Computed properties of Pb4SnSe5 (C2/m)

This crystal was derived from Pb4SnTe5 (C2/m; itself made from PbTe by substitution) by replacing Te by Se.

Our DFT code relaxed the cell in HSE06, with our DFT code's soft PAW datasets, plane waves to 420 eV, Gaussian smearing of 0.02 eV. A copy was also relaxed with r2SCAN (our DFT code).

Computing times, on virtual CPUs of a shared AMD EPYC server
Method | k-points | One run
HSE06 (our DFT code) | 6×6×6 | 57 s on 12 CPUs
HSE06 (VASP) | 4×4×4 | not given
r2SCAN (our DFT code) | 6×6×6 | 84 s on 2 CPUs
mBJ (VASP) | 6×6×6 | not given
PBE0-1/3+SOC (our DFT code) | 3×3×3 | 4.9 min on 6 CPUs
One run is the wall time to compute the 10-atom cell from scratch, at fixed geometry with those k-points, plus any analysis of its bands, orbitals and charges, which differs between methods. Semilocal runs correct the energies, forces and stresses of HSE06 (VASP) for a coarse k-mesh, and a single run's time leaves them out.

Spin-orbit coupling is left out of the properties listed below, though the crystal holds Pb.

The crystal is monoclinic (C2/m). Its primitive cell in extended XYZ format, in Å:
10
Lattice="0 -4.3421 0 -7.2027 2.171 0.0005 -1.9637 2.171 -9.26" pbc="T T T"
Sn -4.583 2.171 -4.63
Se 0 0 0
Se -6.491 0 -3.724
Se -5.891 2.171 -7.364
Se -3.276 -2.171 -1.895
Se -2.675 0 -5.536
Pb -3.941 0 -8.336
Pb -1.289 0 -2.794
Pb -7.878 0 -6.466
Pb -5.225 0 -0.924

Property | HSE06 | r2SCAN
Band gap (eV) | 0.52 | 0.40
Formation energy (eV/atom) | −0.563 | −0.625
Volume per atom (Å³) | 28.96 | 29.04
Highest TO phonon at Γ (cm⁻¹) | n/a | 136

In HSE06 the gap is direct; the valence edge is mainly Se p and Pb s; the conduction edge is mainly Pb p and Se s. The tight-binding model GFN1-xTB disagrees on the volume per atom, giving 25.17 Å³. All-electron PBEsol in the program FLEUR disagrees on the band gap, giving 0.06 eV.

The measured band gap is 0.02 eV at 4 K (Krizman et al., 2018; on samples of about this composition whose sites are disordered), while HSE06 gives 0.52 eV. The measured highest zone-centre phonon is 49 cm⁻¹ at 300 K (Novikova et al., 2018; on samples of about this composition whose sites are disordered), while r2SCAN gives 136 cm⁻¹.

The polar vibrations of monochalcogenides of Ge, Sn or Pb are sensitive to the pseudopotential, the basis and, with a narrow gap or none, the k-mesh. Under one functional, two programs can differ on them by tens of cm⁻¹, and even on whether the cell is stable, so a difference between methods needn't come from the functional. At 0 K, PBEsol in our DFT code finds no imaginary vibration at the zone centre, though r2SCAN finds a vibration that is very soft or unstable.